Relaxed structures: Be2Ta

In Be2Ta, one Ta atom in 8 was replaced by Cu or Mo. All runs used one cell of 24 atoms, in which the atoms and the lattice relaxed.

Be2Ta (Fd-3m), relaxed in r2SCAN:
{"group": "Fd-3m", "origin": 2, "cell": {"a": 6.51}, "sites": [["Be", "16d", 0, 0, 0.5], ["Ta", "8a", 0.125, 0.125, 0.125]]}

Cu substituting for Ta in Be2Ta (Fd-3m), 1 in 8, relaxed in r2SCAN:
{"group": "P-43m", "cell": {"a": 6.448}, "sites": [["Be", "4e", 0.3754, 0.3754, 0.3754], ["Be", "12i", 0.127, 0.127, 0.3815], ["Cu", "1a", 0, 0, 0], ["Ta", "3c", 0, 0.5, 0.5], ["Ta", "4e", 0.2417, 0.2417, 0.7583]]}

Mo substituting for Ta in Be2Ta (Fd-3m), 1 in 8, relaxed in r2SCAN:
{"group": "P-43m", "cell": {"a": 6.484}, "sites": [["Be", "4e", 0.3751, 0.3751, 0.3751], ["Be", "12i", 0.1246, 0.1246, 0.3733], ["Mo", "1a", 0, 0, 0], ["Ta", "3c", 0, 0.5, 0.5], ["Ta", "4e", 0.2458, 0.2458, 0.7542]]}
